Relaxed structures: CdZn4SSe4

Films of CdZn4SSe4 with (100) faces were cut to different thicknesses. Each has the bulk's composition, and bare surfaces. Indices refer to the conventional cell of the ordered crystal (Imm2). The in-plane lattice was held at the bulk's, and all atoms relaxed.

CdZn4SSe4 (Imm2), relaxed in PBE (VASP):
{"group": "Imm2", "cell": {"a": 4.081, "b": 20.35, "c": 5.787}, "sites": [["Cd", "2a", 0, 0, 0.9836], ["S", "2b", 0, 0.5, 0.216], ["Se", "4d", 0, 0.1047, 0.2594], ["Se", "4d", 0, 0.3017, 0.2575], ["Zn", "4d", 0, 0.2029, 0.0049], ["Zn", "4d", 0, 0.401, 0.0034]]}

The (100) surface of CdZn4SSe4 (Imm2), 4.1 Å film, relaxed in PBE (VASP):
20
Lattice="5.7868 0 0 0 20.3502 0 0 0 15.0405" pbc="T T F"
Se 1.608 7.962 6.066
Se 1.608 12.389 6.066
Se 1.621 3.953 6.421
Se 1.621 16.397 6.421
S 1.846 0 6.67
Cd 2.712 10.175 6.924
Zn 2.652 6.038 7.119
Zn 2.652 14.312 7.119
Zn 2.69 2.007 7.418
Zn 2.69 18.343 7.418
Zn 5.584 8.168 7.623
Zn 5.584 12.182 7.623
Zn 5.545 4.137 7.921
Zn 5.545 16.213 7.921
Cd 5.606 0 8.117
S 4.739 10.175 8.37
Se 4.514 6.222 8.619
Se 4.514 14.128 8.619
Se 4.502 2.214 8.974
Se 4.502 18.137 8.974

The (100) surface of CdZn4SSe4 (Imm2), 6.1 Å film, relaxed in PBE (VASP):
30
Lattice="5.7868 0 0 0 20.3502 0 0 0 17.081" pbc="T T F"
S 1.645 0 6.344
Se 1.428 3.999 6.369
Se 1.425 8.01 6.354
Se 1.425 12.34 6.354
Se 1.428 16.351 6.369
Zn 2.635 1.976 6.903
Zn 2.635 6.008 6.944
Cd 2.796 10.175 6.851
Zn 2.635 14.342 6.944
Zn 2.635 18.374 6.903
Cd 0.281 0 8.54
Se 4.442 2.114 8.54
Zn 0.203 4.091 8.54
Se 4.488 6.118 8.54
Zn 0.234 8.161 8.54
S 4.712 10.175 8.54
Zn 0.234 12.19 8.54
Se 4.488 14.233 8.54
Zn 0.203 16.259 8.54
Se 4.442 18.236 8.54
Zn 2.635 6.008 10.137
Zn 2.635 14.342 10.137
Zn 2.635 1.976 10.178
Cd 2.796 10.175 10.23
Zn 2.635 18.374 10.178
S 1.645 0 10.737
Se 1.428 3.999 10.712
Se 1.425 8.01 10.727
Se 1.425 12.34 10.727
Se 1.428 16.351 10.712

The (100) surface of CdZn4SSe4 (Imm2), 8.2 Å film, relaxed in PBE (VASP):
40
Lattice="5.7868 0 0 0 20.3502 0 0 0 19.1214" pbc="T T F"
Se 1.412 7.983 6.226
Se 1.412 12.367 6.226
S 1.702 0 6.403
Se 1.435 3.967 6.377
Se 1.435 16.384 6.377
Cd 2.679 10.175 6.874
Zn 2.566 6.008 7.005
Zn 2.566 14.343 7.005
Zn 2.632 1.981 7.07
Zn 2.632 18.369 7.07
Zn 0.094 8.16 8.287
Zn 0.094 12.19 8.287
Zn 0.113 4.097 8.444
Zn 0.113 16.253 8.444
Cd 0.228 0 8.466
S 4.631 10.175 8.472
Se 4.424 6.122 8.565
Se 4.424 14.228 8.565
Se 4.405 2.116 8.716
Se 4.405 18.234 8.716
Se 1.512 8.059 10.405
Se 1.512 12.291 10.405
S 1.737 0 10.649
Se 1.53 4.053 10.557
Se 1.53 16.297 10.557
Zn 3.007 6.078 10.677
Cd 3.121 10.175 10.656
Zn 3.007 14.272 10.677
Zn 2.987 2.015 10.834
Zn 2.987 18.335 10.834
Zn 5.46 4.168 12.117
Zn 5.526 8.194 12.051
Zn 5.526 12.156 12.051
Zn 5.46 16.183 12.117
Cd 5.572 0 12.247
Se 4.328 6.209 12.744
S 4.595 10.175 12.718
Se 4.328 14.142 12.744
Se 4.305 2.192 12.895
Se 4.305 18.158 12.895
